Computed properties of W2MoGeSi5 (I4mm)

The starting structure is that of WSi2 (I4/mmm), with 1/3 of the W replaced by Mo and 1/6 of the Si replaced by Ge in one ordered arrangement.

We optimised the atoms and lattice with plane-wave PBEsol in VASP, keeping the symmetry. For comparison we relaxed it with the machine-learned potential PET-MAD-S 1.6.

Computing times, on virtual CPUs of a shared server
Method | k-points | One run
PBEsol (VASP) | 10×10×10 | 4.6 min on 2 CPUs
rSCAN (VASP) | 10×10×10 | 2.5 min on 4 CPUs
PET-MAD-S 1.6 | n/a | under 1 s on 1 CPU
One run is the wall time to compute the 9-atom cell from scratch, at fixed geometry with those k-points, plus any analysis of its bands, orbitals and charges, which differs between methods.

The density of states is a broadened average over interpolated bands, and can be 20% or more from the value at the Fermi level itself.

data_W2MoGeSi5
_symmetry_space_group_name_H-M 'I4mm'
_symmetry_Int_Tables_number 107
_cell_length_a 3.217
_cell_length_b 3.217
_cell_length_c 23.655
_cell_angle_alpha 90
_cell_angle_beta 90
_cell_angle_gamma 90
loop_
_atom_site_label
_atom_site_fract_x
_atom_site_fract_y
_atom_site_fract_z
Si1 0 0 0.1102
Si2 0 0 0.7805
Si3 0 0 0.8895
Si4 0 0 0.4452
Si5 0 0 0.5547
Ge1 0 0 0.221
Mo1 0 0 0.6645
W1 0 0 0.9996
W2 0 0 0.3348

Method | Formation energy (eV/atom) | Volume per atom (Å³) | Bulk modulus (GPa) | Density of states at E_F (states/eV per atom)
PBEsol | −0.427 | 13.60 | n/a | 0.10
PET-MAD-S 1.6 | −0.285 | 13.59 | 193 | n/a

It has no band gap in PBEsol, and the states at the Fermi level are mainly W d and Mo d.

At 0 K, PET-MAD-S 1.6 finds no imaginary vibration in a supercell of 36 atoms.